Relaxed structures: LaIrO4

In LaIrO4, one Ir atom in 4 was replaced by Co, Ru or Rh. All runs used one cell of 24 atoms, in which the atoms and the lattice relaxed.

Co substituting for Ir in LaIrO4 (P21/c), 1 in 4, spin-polarized, relaxed in r2SCAN:
24
Lattice="-0.1777 5.5934 -0.0284 -1.6369 0.0074 7.5553 7.3985 -0.2486 -0.2448" pbc="T T T"
O 5.242 1.588 0.264
La 6.014 3.98 0.483
O 0.674 5.447 0.997
Co 1.924 4.002 1.339
O 0.497 2.851 1.387
O 2.813 2.005 1.515
O 3.541 4.994 1.551
Ir 4.429 1.176 2.005
O 5.988 0.103 2.449
O 5.332 2.751 2.499
La 0.951 1.093 3.044
O 1.849 4.427 3.521
O 3.656 1.044 3.865
La 4.554 4.232 4.093
O 0.281 2.574 4.749
O -0.444 5.21 4.935
Ir 1.082 4.172 5.267
O 2.793 3.179 5.618
Ir 3.602 1.426 5.874
O 5.181 2.602 5.919
O 1.983 0.311 5.967
O 4.769 -0.051 6.138
La -0.354 1.438 6.869
O 0.653 3.669 7.037

Ru substituting for Ir in LaIrO4 (P21/c), 1 in 4, spin-polarized, relaxed in r2SCAN:
24
Lattice="-0.1402 5.5862 -0.0127 -1.5411 0.0185 7.52 7.597 -0.1958 -0.1084" pbc="T T T"
O 4.884 1.885 0.25
La 6.246 3.952 0.614
O 0.919 5.386 0.964
O 0.574 2.805 1.313
Ru 2.129 3.955 1.447
O 3.604 5.184 1.556
Ir 4.576 1.223 2.125
O 2.933 2.312 2.15
O 6.205 0.077 2.337
O 5.6 2.712 2.613
La 0.778 1.114 3.07
O 1.745 4.584 3.366
O 4.262 0.843 4.065
La 5.136 4.248 4.321
O 0.346 2.644 4.761
O -0.304 5.272 5.046
Ir 1.34 4.184 5.247
O 2.995 3.165 5.332
O 2.207 0.322 5.855
Ir 3.793 1.449 5.921
O 5.388 2.604 6.11
O 4.967 -0.009 6.435
La -0.288 1.435 6.767
O 0.956 3.566 7.122

Ru substituting for Ir in LaIrO4 (P21/c), 1 in 4, spin-polarized, relaxed in PBEsol (doubtful):
24
Lattice="-0.1346 5.5435 0.0008 -1.4941 0.036 7.4071 7.6197 -0.1862 -0.0552" pbc="T T T"
O 4.938 1.896 0.3
La 6.349 3.911 0.693
O 0.934 5.34 0.956
O 0.613 2.773 1.287
Ru 2.196 3.944 1.476
O 3.606 5.16 1.54
Ir 4.583 1.225 2.115
O 2.947 2.302 2.166
O 6.222 0.122 2.351
O 5.59 2.743 2.649
La 0.788 1.118 3.022
O 1.738 4.544 3.325
O 4.205 0.807 4.023
La 5.221 4.258 4.334
O 0.428 2.613 4.714
O -0.249 5.252 4.988
O 3.071 3.15 5.191
Ir 1.41 4.17 5.226
O 2.244 0.338 5.842
Ir 3.817 1.45 5.86
O 5.435 2.592 6.055
O 5.02 0.01 6.409
La -0.279 1.449 6.664
O 1.064 3.552 7.047

Rh substituting for Ir in LaIrO4 (P21/c), 1 in 4, spin-polarized, relaxed in r2SCAN:
24
Lattice="-0.1035 5.5929 -0.0027 -1.5228 0.0222 7.4918 7.589 -0.1449 -0.091" pbc="T T T"
O 5.078 1.881 0.311
La 6.299 4.027 0.69
O 0.936 5.464 0.989
O 0.554 2.812 1.319
Rh 2.16 4.003 1.477
O 3.803 5.128 1.523
O 2.945 2.201 1.99
Ir 4.575 1.241 2.125
O 6.218 0.184 2.43
O 5.539 2.794 2.653
La 0.849 1.176 3.051
O 1.806 4.597 3.406
O 4.075 0.83 4.006
La 5.174 4.312 4.323
O 0.339 2.726 4.739
O -0.228 5.33 5.047
O 2.984 3.112 5.258
Ir 1.359 4.224 5.261
O 2.21 0.314 5.943
Ir 3.794 1.473 5.914
O 5.389 2.653 6.067
O 4.964 0.052 6.389
La -0.249 1.497 6.805
O 0.978 3.61 7.064

Rh substituting for Ir in LaIrO4 (P21/c), 1 in 4, spin-polarized, relaxed in PBEsol (doubtful):
24
Lattice="-0.1214 5.5501 0.0028 -1.4769 0.0351 7.394 7.6091 -0.1678 -0.0394" pbc="T T T"
O 4.941 1.901 0.321
La 6.324 3.971 0.732
O 0.952 5.398 0.954
O 0.57 2.783 1.287
Rh 2.185 3.961 1.489
O 3.784 5.094 1.499
Ir 4.569 1.233 2.124
O 2.922 2.205 2.135
O 6.229 0.16 2.401
O 5.552 2.779 2.657
La 0.793 1.147 3.005
O 1.814 4.614 3.361
O 4.221 0.825 4.023
La 5.24 4.282 4.341
O 0.395 2.68 4.688
O -0.21 5.276 5.006
O 3.041 3.101 5.132
Ir 1.419 4.185 5.231
O 2.315 0.276 5.867
Ir 3.812 1.46 5.863
O 5.402 2.616 6.057
O 5.038 0.048 6.405
La -0.27 1.488 6.692
O 1.093 3.526 7.021
